Relaxed structures: NiO

In NiO, one Ni atom in 16 was replaced by Al, Cr or Bi. All runs used one cell of 32 atoms, in which the atoms and the lattice relaxed.

Al substituting for Ni in NiO (Fm-3m), 1 in 16, spin-polarized, not the ground state, relaxed in PBE (VASP):
{"group": "Im-3m", "cell": {"a": 8.433}, "sites": [["Al", "2a", 0, 0, 0], ["Ni", "6b", 0, 0, 0.5], ["Ni", "24h", 0, 0.2511, 0.2511], ["O", "8c", 0.25, 0.25, 0.25], ["O", "12d", 0, 0.25, 0.5], ["O", "12e", 0, 0, 0.2307]]}

Cr substituting for Ni in NiO (Fm-3m), 1 in 16, spin-polarized, not the ground state, relaxed in PBE (VASP):
{"group": "Im-3m", "cell": {"a": 8.447}, "sites": [["Cr", "2a", 0, 0, 0], ["Ni", "6b", 0, 0, 0.5], ["Ni", "24h", 0, 0.2516, 0.2516], ["O", "8c", 0.25, 0.25, 0.25], ["O", "12d", 0, 0.25, 0.5], ["O", "12e", 0, 0, 0.2413]]}

Bi substituting for Ni in NiO (Fm-3m), 1 in 16, spin-polarized, not the ground state, relaxed in PBE (VASP):
{"group": "Im-3m", "cell": {"a": 8.596}, "sites": [["Bi", "2a", 0, 0, 0], ["Ni", "6b", 0, 0, 0.5], ["Ni", "24h", 0, 0.2561, 0.2561], ["O", "8c", 0.25, 0.25, 0.25], ["O", "12d", 0, 0.25, 0.5], ["O", "12e", 0, 0, 0.2696]]}
